Relaxed structures: Cu3Nb2O8

The amount of Sc in Cu3Nb2O8 was varied, by putting it in place of one Cu atom (site 2 of 2) in cells of 52 and 26 atoms. In each cell the atoms and the lattice relaxed.

Cu3Nb2O8 (P-1), spin-polarized, not the ground state, relaxed in HSE12:
{"group": "P-1", "cell": {"a": 5.179, "b": 5.446, "c": 6.055, "alpha": 73.08, "beta": 82.65, "gamma": 66.37}, "sites": [["Cu", "1a", 0, 0, 0], ["Cu", "2i", 0.4587, 0.074, 0.2367], ["Nb", "2i", 0.2217, 0.5393, 0.6528], ["O", "2i", 0.1671, 0.3138, 0.4001], ["O", "2i", 0.2407, 0.201, 0.8955], ["O", "2i", 0.2629, 0.7413, 0.831], ["O", "2i", 0.3649, 0.7368, 0.3734]]}

Sc substituting for Cu (site 2 of 2) in Cu3Nb2O8 (P-1), 8.33% Sc, spin-polarized, not the ground state, relaxed in r2SCAN:
52
Lattice="6.0102 1.6057 5.6869 -2.2095 6.5926 5.8485 -6.5895 -3.4768 5.8097" pbc="T T T"
O -1.062 -0.615 3.445
O -0.819 2.366 3.689
Cu -1.941 0.85 4.413
Cu 3.261 0.855 4.375
O 1.48 0.026 4.759
O -1.583 5.095 4.834
O -3.73 0.013 4.857
O 2.393 2.449 5.167
O -2.829 2.45 5.222
O -4.937 -2.595 5.32
Cu 0.791 1.565 5.736
O -0.804 0.695 6.354
O 0.103 3.084 6.73
Cu 3.556 2.346 7.098
Cu -1.678 2.287 7.164
Nb -6.511 -0.573 7.848
Nb -1.215 -0.583 7.795
O 2.389 0.875 7.835
Nb 0.941 4.359 7.767
O -2.8 0.801 7.912
Nb -4.244 4.418 7.858
O -0.582 5.821 7.922
O -2.507 3.753 8.141
O 2.694 3.767 8.098
O -4.743 -1.24 8.154
O 1.88 6.06 9.127
O -0.276 0.924 9.219
O -5.488 0.96 9.262
O -2.198 -1.151 9.401
O 0.031 3.874 9.435
Nb 1.513 0.333 9.456
O -5.192 3.912 9.512
Nb 3.62 5.373 9.511
Nb -3.746 0.291 9.567
Nb -1.539 5.293 9.598
Cu -6.342 2.378 10.232
Cu -1.113 2.395 10.169
O -2.877 1.575 10.585
O -1.969 3.988 10.992
Cu -0.609 -1.848 11.483
Cu 1.597 3.18 11.515
Cu -3.525 3.075 11.618
O 0.002 2.32 12.122
O 2.185 7.349 12.128
O -5.14 2.174 12.152
O -1.245 -0.318 12.498
O 0.943 4.722 12.52
O -4.192 4.646 12.593
Sc -6.084 3.877 12.903
Cu -0.836 3.911 12.946
O -2.033 2.422 13.653
O -1.678 5.347 13.948

Sc substituting for Cu (site 2 of 2) in Cu3Nb2O8 (P-1), 8.33% Sc, spin-polarized, not the ground state, relaxed in PBEsol:
52
Lattice="6.0051 1.5501 5.6849 -2.217 6.5356 5.8079 -6.5595 -3.4683 5.8134" pbc="T T T"
O -1.062 -0.64 3.446
O -0.83 2.332 3.67
Cu -1.932 0.824 4.4
Cu 3.259 0.813 4.364
O -3.716 0.012 4.837
O 1.487 0.006 4.751
O -1.574 5.055 4.8
O -2.816 2.42 5.22
O 2.393 2.406 5.166
O -4.92 -2.583 5.316
Cu 0.793 1.524 5.727
O -0.8 0.657 6.333
O 0.103 3.022 6.723
Cu 3.557 2.288 7.096
Cu -1.668 2.244 7.156
Nb -6.483 -0.576 7.845
Nb -1.199 -0.601 7.798
O 2.41 0.822 7.829
Nb 0.947 4.31 7.75
Nb -4.233 4.384 7.834
O -2.774 0.767 7.905
O -0.568 5.757 7.894
O -4.711 -1.246 8.14
O -2.492 3.715 8.112
O 2.703 3.711 8.084
O 1.872 5.955 9.105
O -5.478 0.912 9.247
O -0.274 0.866 9.207
O -2.195 -1.188 9.39
Nb 1.518 0.267 9.437
O 0.021 3.808 9.408
Nb -3.731 0.239 9.55
O -5.194 3.857 9.477
Nb 3.613 5.269 9.482
Nb -1.539 5.206 9.553
Cu -1.103 2.336 10.145
Cu -6.327 2.341 10.191
O -2.861 1.532 10.561
O -1.958 3.923 10.975
Cu -0.582 -1.899 11.488
Cu 1.604 3.099 11.495
Cu -3.515 3.015 11.591
O -5.12 2.109 12.119
O 0.011 2.243 12.09
O 2.175 7.236 12.071
O -1.223 -0.387 12.497
O 0.947 4.62 12.503
O -4.182 4.565 12.559
Sc -6.076 3.812 12.845
Cu -0.827 3.828 12.922
O -2.004 2.348 13.637
O -1.665 5.266 13.903

Sc substituting for Cu (site 2 of 2) in Cu3Nb2O8 (P-1), 8.33% Sc, spin-polarized, not the ground state, relaxed in HSE12:
52
Lattice="6.008 1.5713 5.7361 -2.2274 6.5764 5.8837 -6.5583 -3.4347 5.8388" pbc="T T T"
O -1.023 -0.573 3.465
O -0.825 2.368 3.693
Cu 3.262 0.824 4.401
Cu -1.935 0.865 4.437
O -3.716 0.025 4.839
O 1.477 -0.002 4.775
O -1.746 5.095 4.895
O -2.803 2.429 5.24
O 2.394 2.418 5.155
O -4.985 -2.43 5.377
Cu 0.812 1.556 5.791
O -0.791 0.723 6.41
O 0.13 3.105 6.801
Cu -1.67 2.315 7.193
Cu 3.525 2.326 7.157
Nb -1.184 -0.561 7.833
Nb -6.461 -0.542 7.894
O 2.398 0.878 7.904
Nb -4.278 4.446 7.916
Nb 0.942 4.366 7.862
O -2.744 0.819 7.969
O -0.552 5.814 7.997
O -4.733 -1.267 8.173
O -2.524 3.79 8.165
O 2.679 3.757 8.16
O -5.397 0.909 9.196
O 1.873 5.979 9.24
O -0.253 0.911 9.257
O -2.195 -1.153 9.404
Nb 1.525 0.271 9.545
O 0.01 3.847 9.474
O -5.177 3.995 9.537
Nb -3.705 0.289 9.599
Nb -1.552 5.28 9.636
Nb 3.623 5.341 9.585
Cu -1.097 2.372 10.24
O -2.869 1.569 10.632
Cu -6.301 1.901 10.613
O -1.964 3.976 11.005
Cu -0.624 -1.779 11.555
Cu -3.521 3.098 11.646
Cu 1.603 3.158 11.587
O 0.004 2.313 12.216
O 2.136 7.346 12.237
O -5.101 2.21 12.27
O -1.27 -0.269 12.606
O 0.945 4.713 12.619
O -4.174 4.678 12.656
Sc -6.094 3.916 12.881
Cu -0.8 3.89 13.091
O -1.972 2.443 13.795
O -1.684 5.352 14.017

Sc substituting for Cu (site 2 of 2) in Cu3Nb2O8 (P-1), 8.33% Sc, spin-polarized, not the ground state, relaxed in HSE06:
52
Lattice="6.0301 1.5542 5.7761 -2.2273 6.5812 5.8948 -6.5531 -3.4469 5.8624" pbc="T T T"
O -1.013 -0.581 3.487
O -0.827 2.365 3.696
Cu 3.273 0.816 4.419
Cu -1.933 0.866 4.445
O 1.491 -0.015 4.807
O -3.71 0.022 4.859
O -1.741 5.1 4.914
O 2.404 2.405 5.173
O -2.799 2.427 5.25
O -4.982 -2.436 5.399
Cu 0.826 1.544 5.821
O -0.776 0.712 6.449
O 0.144 3.096 6.828
Cu -1.655 2.301 7.231
Cu 3.547 2.308 7.207
Nb -6.453 -0.55 7.92
Nb -1.166 -0.581 7.873
Nb -4.274 4.445 7.938
Nb 0.957 4.361 7.895
O -2.726 0.807 8.011
O 2.424 0.863 7.957
O -0.533 5.815 8.033
O -4.723 -1.277 8.195
O -2.518 3.788 8.185
O 2.696 3.752 8.194
O -5.388 0.895 9.243
O -0.232 0.89 9.308
O 1.894 5.967 9.287
O -2.183 -1.175 9.442
O 0.021 3.835 9.504
Nb 1.548 0.25 9.599
Nb -3.691 0.273 9.641
O -5.178 3.991 9.557
Nb 3.645 5.328 9.633
Nb -1.541 5.274 9.668
Cu -1.083 2.362 10.275
O -2.852 1.552 10.68
Cu -6.299 1.841 10.682
O -1.952 3.961 11.038
Cu -0.599 -1.806 11.621
Cu 1.629 3.139 11.644
Cu -3.507 3.085 11.687
O -5.089 2.194 12.31
O 0.031 2.296 12.282
O 2.157 7.336 12.294
O -1.247 -0.292 12.668
O -4.162 4.664 12.699
O 0.968 4.696 12.673
Sc -6.089 3.904 12.912
Cu -0.772 3.868 13.159
O -1.94 2.424 13.868
O -1.665 5.335 14.072

Sc substituting for Cu (site 2 of 2) in Cu3Nb2O8 (P-1), 16.7% Sc, spin-polarized, not the ground state, relaxed in r2SCAN (doubtful: two programs disagree under PBEsol):
26
Lattice="-3.0217 5.0473 0.1353 -1.422 -3.4479 5.6995 5.9797 1.6402 5.6245" pbc="T T T"
O -0.717 1.528 0.996
Nb 0.063 2.841 2.026
O -1.435 4.293 2.172
O 1.054 4.581 3.325
O -1.082 -0.668 3.415
O -0.811 2.362 3.706
Nb -2.352 3.749 3.857
Cu 3.26 0.915 4.325
Cu -1.946 0.774 4.414
O 1.479 0.041 4.707
O 2.367 2.529 5.105
O -2.795 2.528 5.397
Cu 5.947 1.649 5.614
Cu 0.818 1.583 5.724
O 4.353 0.77 6.221
O -0.801 0.662 6.296
O 0.167 3.158 6.737
Sc -1.684 2.373 7.105
Cu 3.465 2.374 7.066
Nb 3.952 -0.515 7.654
O 2.321 0.869 7.753
O 0.401 -1.215 8.063
O 2.665 3.836 8.09
O 2.955 -1.032 9.259
Nb 1.375 0.41 9.412
O 2.161 1.741 10.427

Sc substituting for Cu (site 2 of 2) in Cu3Nb2O8 (P-1), 16.7% Sc, spin-polarized, not the ground state, relaxed in PBEsol (doubtful: two programs disagree under PBEsol):
26
Lattice="-3.0408 5.0316 0.0967 -1.3916 -3.4576 5.715 5.9835 1.5716 5.6283" pbc="T T T"
O -0.719 1.509 1
Nb 0.069 2.831 2.021
O -1.426 4.272 2.152
O 1.047 4.497 3.322
O -1.081 -0.679 3.425
O -0.83 2.329 3.686
Nb -2.365 3.706 3.807
Cu 3.267 0.858 4.32
Cu -1.938 0.767 4.396
O 1.49 0.011 4.707
O 2.378 2.467 5.111
O -2.802 2.498 5.362
Cu 5.947 1.579 5.62
Cu 0.825 1.533 5.722
O 4.356 0.704 6.213
O -0.791 0.617 6.28
O 0.174 3.088 6.721
Sc -1.691 2.333 7.047
Cu 3.469 2.308 7.064
Nb 3.968 -0.559 7.671
O 2.353 0.804 7.762
O 0.436 -1.249 8.064
O 2.672 3.776 8.06
O 2.964 -1.102 9.264
Nb 1.401 0.326 9.415
O 2.197 1.667 10.418

Sc substituting for Cu (site 2 of 2) in Cu3Nb2O8 (P-1), 16.7% Sc, spin-polarized, not the ground state, relaxed in HSE12:
26
Lattice="-3.0707 5.0532 0.1079 -1.3639 -3.4361 5.7691 6.0027 1.5648 5.7176" pbc="T T T"
O -0.731 1.584 1.051
Nb 0.057 2.891 2.097
O -1.413 4.347 2.185
O -0.996 -0.711 3.319
O 1.071 4.501 3.423
O -0.827 2.437 3.703
Nb -2.36 3.727 3.864
Cu 3.283 0.868 4.361
O 1.509 0.018 4.742
Cu -1.922 0.217 4.789
O 2.403 2.444 5.121
O -2.89 2.667 5.426
Cu 0.827 1.576 5.749
Cu 5.938 1.63 5.705
O 4.365 0.738 6.334
O -0.769 0.72 6.397
O 0.174 3.155 6.785
Sc -1.744 2.434 7.039
Cu 3.53 2.298 7.209
Nb 4.029 -0.572 7.749
O 2.409 0.834 7.902
O 0.448 -1.19 8.13
O 2.668 3.761 8.123
O 3.017 -1.093 9.337
Nb 1.443 0.364 9.524
O 2.082 1.693 10.587

Sc substituting for Cu (site 2 of 2) in Cu3Nb2O8 (P-1), 16.7% Sc, spin-polarized, not the ground state, relaxed in HSE06:
26
Lattice="-3.0854 5.073 0.0883 -1.3481 -3.4591 5.8013 6.0226 1.543 5.7511" pbc="T T T"
O -0.735 1.591 1.045
Nb 0.056 2.902 2.097
O -1.412 4.364 2.19
O -0.989 -0.726 3.35
O 1.078 4.501 3.435
O -0.832 2.438 3.699
Nb -2.362 3.732 3.869
Cu 3.295 0.858 4.373
O 1.525 0.004 4.772
Cu -1.923 0.177 4.821
O 2.412 2.432 5.132
O -2.889 2.667 5.434
Cu 5.958 1.61 5.742
Cu 0.836 1.566 5.768
O -0.763 0.709 6.414
O 4.39 0.717 6.379
O 0.18 3.145 6.802
Sc -1.745 2.427 7.05
Cu 3.553 2.274 7.253
Nb 4.056 -0.604 7.792
O 2.438 0.81 7.949
O 2.681 3.746 8.148
O 0.465 -1.206 8.157
O 3.037 -1.13 9.378
Nb 1.465 0.337 9.568
O 2.11 1.667 10.641
